Relaxed structures: YGeS

In YGeS, one Ge atom in 10 was replaced by Si, In or Bi. All runs used one cell of 30 atoms, in which the atoms and the lattice relaxed.

YGeS (I4/mmm), relaxed in r2SCAN+rVV10:
{"group": "I4/mmm", "cell": {"a": 3.762, "c": 17.589}, "sites": [["Ge", "4c", 0, 0.5, 0], ["S", "4e", 0, 0, 0.3114], ["Y", "4e", 0, 0, 0.1486]]}

Si substituting for Ge in YGeS (I4/mmm), 1 in 10, relaxed in r2SCAN:
{"group": "C2/m", "cell": {"a": 11.907, "b": 17.681, "c": 8.42, "beta": 134.97}, "sites": [["Ge", "2a", 0, 0, 0], ["Ge", "4i", 0.0988, 0, 0.3993], ["Ge", "4i", 0.1007, 0.5, 0.3912], ["Ge", "4i", 0.1987, 0.5, 0.7973], ["Ge", "4i", 0.2091, 0, 0.8071], ["S", "4h", 0, 0.3114, 0.5], ["S", "8j", 0.1, 0.1883, 0.9], ["S", "8j", 0.2002, 0.3111, 0.2999], ["Si", "2b", 0, 0.5, 0], ["Y", "4h", 0, 0.148, 0.5], ["Y", "8j", 0.1, 0.3512, 0.8998], ["Y", "8j", 0.2002, 0.1484, 0.3007]]}

Si substituting for Ge in YGeS (I4/mmm), 1 in 10, relaxed in PBEsol:
{"group": "C2/m", "cell": {"a": 11.794, "b": 17.376, "c": 8.342, "beta": 134.96}, "sites": [["Ge", "2a", 0, 0, 0], ["Ge", "4i", 0.0975, 0, 0.3987], ["Ge", "4i", 0.1007, 0.5, 0.392], ["Ge", "4i", 0.1977, 0.5, 0.7958], ["Ge", "4i", 0.2077, 0, 0.8055], ["S", "4h", 0, 0.3119, 0.5], ["S", "8j", 0.1001, 0.188, 0.9001], ["S", "8j", 0.2002, 0.3115, 0.3], ["Si", "2b", 0, 0.5, 0], ["Y", "4h", 0, 0.1489, 0.5], ["Y", "8j", 0.0998, 0.3509, 0.8999], ["Y", "8j", 0.2, 0.1488, 0.3004]]}

In substituting for Ge in YGeS (I4/mmm), 1 in 10, relaxed in r2SCAN:
{"group": "C2/m", "cell": {"a": 11.938, "b": 17.664, "c": 8.462, "beta": 134.44}, "sites": [["Ge", "2c", 0, 0, 0.5], ["Ge", "4i", 0.0974, 0, 0.8941], ["Ge", "4i", 0.1059, 0.5, 0.9163], ["Ge", "4i", 0.1855, 0, 0.2786], ["Ge", "4i", 0.2001, 0.5, 0.301], ["In", "2d", 0, 0.5, 0.5], ["S", "4g", 0, 0.1903, 0], ["S", "8j", 0.0988, 0.3126, 0.4009], ["S", "8j", 0.1989, 0.1872, 0.7976], ["Y", "4g", 0, 0.3539, 0], ["Y", "8j", 0.1024, 0.1477, 0.4022], ["Y", "8j", 0.2059, 0.3461, 0.8096]]}

In substituting for Ge in YGeS (I4/mmm), 1 in 10, relaxed in PBEsol:
{"group": "C2/m", "cell": {"a": 11.828, "b": 17.347, "c": 8.382, "beta": 134.42}, "sites": [["Ge", "2b", 0, 0.5, 0], ["Ge", "4i", 0.0995, 0.5, 0.3953], ["Ge", "4i", 0.1055, 0, 0.4166], ["Ge", "4i", 0.1851, 0.5, 0.7798], ["Ge", "4i", 0.2008, 0, 0.8044], ["In", "2a", 0, 0, 0], ["S", "4h", 0, 0.3102, 0.5], ["S", "8j", 0.0988, 0.1866, 0.9011], ["S", "8j", 0.1989, 0.3136, 0.2974], ["Y", "4h", 0, 0.1472, 0.5], ["Y", "8j", 0.1016, 0.3512, 0.9014], ["Y", "8j", 0.2056, 0.1541, 0.3092]]}

Bi substituting for Ge in YGeS (I4/mmm), 1 in 10, relaxed in r2SCAN:
{"group": "C2/m", "cell": {"a": 12.018, "b": 17.678, "c": 8.504, "beta": 134.83}, "sites": [["Bi", "2d", 0, 0.5, 0.5], ["Ge", "2c", 0, 0, 0.5], ["Ge", "4i", 0.1055, 0, 0.9007], ["Ge", "4i", 0.1055, 0.5, 0.9268], ["Ge", "4i", 0.1768, 0, 0.2755], ["Ge", "4i", 0.2033, 0.5, 0.3103], ["S", "4g", 0, 0.1893, 0], ["S", "8j", 0.1004, 0.3122, 0.4005], ["S", "8j", 0.1993, 0.1886, 0.7989], ["Y", "4g", 0, 0.3508, 0], ["Y", "8j", 0.0999, 0.1495, 0.3998], ["Y", "8j", 0.2013, 0.3488, 0.8023]]}

Bi substituting for Ge in YGeS (I4/mmm), 1 in 10, relaxed in PBEsol:
{"group": "C2/m", "cell": {"a": 11.905, "b": 17.387, "c": 8.424, "beta": 134.82}, "sites": [["Bi", "2d", 0, 0.5, 0.5], ["Ge", "2c", 0, 0, 0.5], ["Ge", "4i", 0.1051, 0.5, 0.9267], ["Ge", "4i", 0.1069, 0, 0.9002], ["Ge", "4i", 0.1763, 0, 0.2743], ["Ge", "4i", 0.2045, 0.5, 0.3136], ["S", "4g", 0, 0.1887, 0], ["S", "8j", 0.1004, 0.3129, 0.4006], ["S", "8j", 0.1994, 0.188, 0.7987], ["Y", "4g", 0, 0.3502, 0], ["Y", "8j", 0.0998, 0.1503, 0.3994], ["Y", "8j", 0.2014, 0.3485, 0.8027]]}

Bi substituting for Ge in YGeS (I4/mmm), 1 in 10, relaxed in r2SCAN+rVV10:
{"group": "C2/m", "cell": {"a": 11.979, "b": 17.592, "c": 8.478, "beta": 134.83}, "sites": [["Bi", "2a", 0, 0, 0], ["Ge", "2b", 0, 0.5, 0], ["Ge", "4i", 0.1054, 0.5, 0.4006], ["Ge", "4i", 0.1056, 0, 0.4263], ["Ge", "4i", 0.1772, 0.5, 0.7759], ["Ge", "4i", 0.2033, 0, 0.8104], ["S", "4h", 0, 0.3107, 0.5], ["S", "8j", 0.1004, 0.1878, 0.9005], ["S", "8j", 0.1994, 0.3115, 0.2989], ["Y", "4h", 0, 0.149, 0.5], ["Y", "8j", 0.0999, 0.3506, 0.8997], ["Y", "8j", 0.2014, 0.1509, 0.3025]]}
